Relaxed structures: Sr

Films of Sr with (10-10) faces were cut to different thicknesses. Each has the bulk's composition, and bare surfaces. The in-plane lattice was held at the bulk's, and all atoms relaxed.

The (10-10) surface of Sr (P63/mmc), 3.6 Å film, relaxed in PBEsol (GPAW):
2
Lattice="4.1749 0 0 0 6.9234 0 0 0 14.2064" pbc="T T F"
Sr 2.087 5.193 6.638
Sr 0 1.731 7.569

The (10-10) surface of Sr (P63/mmc), 7.2 Å film, relaxed in PBEsol (GPAW):
4
Lattice="4.1749 0 0 0 6.9234 0 0 0 17.8257" pbc="T T F"
Sr 2.087 5.193 6.512
Sr 0 1.731 7.822
Sr 0 5.193 10.004
Sr 2.087 1.731 11.314

The (10-10) surface of Sr (P63/mmc), 10.9 Å film, relaxed in PBEsol (GPAW):
6
Lattice="4.1749 0 0 0 6.9234 0 0 0 21.445" pbc="T T F"
Sr 2.087 5.193 6.523
Sr 0 1.731 7.763
Sr 0 5.193 10.063
Sr 2.087 1.731 11.382
Sr 2.087 5.193 13.682
Sr 0 1.731 14.922

The (10-10) surface of Sr (P63/mmc), 14.5 Å film, relaxed in PBEsol (GPAW):
8
Lattice="4.1749 0 0 0 6.9234 0 0 0 25.0642" pbc="T T F"
Sr 2.087 5.193 6.524
Sr 0 1.731 7.747
Sr 0 5.193 10.055
Sr 2.087 1.731 11.344
Sr 2.087 5.193 13.72
Sr 0 1.731 15.009
Sr 0 5.193 17.317
Sr 2.087 1.731 18.541
